Trigonal Mg2PbZn3Te6 from first principles

This crystal was derived from Mg2HgZn3Te6 (P3m1; itself made from ZnTe by substitution) by replacing Hg by Pb.

VASP relaxed the cell in PBEsol, with PBE PAW potentials (Mg, Zn, Te, Pb_d), a 450 eV cutoff, Gaussian smearing of 0.02 eV. That geometry also served for the hybrid HSE06@PBE (GPAW). A copy was also relaxed with the machine-learned potential PET-MAD-S 1.6.

Computing times, on virtual CPUs of a shared server
Method | k-points | One run
PBEsol (VASP) | 7×7×1 | not given
GLLB-SC (GPAW) | 7×7×1 | 1.9 min on 2 CPUs
HSE06@PBE (GPAW) | 4×4×1 | 2 min on 4 CPUs
PET-MAD-S 1.6 | n/a | under 1 s on 1 CPU
One run is the wall time to compute the 12-atom cell from scratch, at fixed geometry with those k-points, plus any analysis of its bands, orbitals and charges, which differs between methods.

A machine-learned potential finds that this structure, once disturbed, distorts and gains at least 21 meV per atom. The HSE06@PBE k-mesh misses a band edge, which was reached by a step of 0.13 eV along the PBEsol bands. Spin-orbit coupling is left out of the properties listed below, though the crystal holds Pb and Te.

Trigonal, P3m1 (No. 156), with a = 4.405 Å, c = 22.965 Å
Mg 1a (0, 0, 0.7705), 1c (2/3, 1/3, 0.0873)
Zn 1b (1/3, 2/3, 0.9279), 1b (1/3, 2/3, 0.3943), 1a (0, 0, 0.2451)
Te 1a (0, 0, 0.8931), 1c (2/3, 1/3, 0.7249), 1b (1/3, 2/3, 0.5100), 1a (0, 0, 0.3608), 1c (2/3, 1/3, 0.2101), 1b (1/3, 2/3, 0.0437)
Pb 1c (2/3, 1/3, 0.5823)

At 0 K, PET-MAD-S 1.6 finds a vibration that is very soft or unstable.

Property | PBEsol | HSE06@PBE | PET-MAD-S 1.6
Band gap (eV) | 0.99 | 1.60 | n/a
Formation energy (eV/atom) | −0.460 | n/a | −0.681
Volume per atom (Å³) | 32.16 | n/a | 32.75
Harmonic-mean electron mass (m_e) | 0.784 | n/a | n/a

In PBEsol the gap is indirect; the valence edge is mainly Te p. GLLB-SC in the program GPAW disagrees on the band gap, giving 2.07 eV.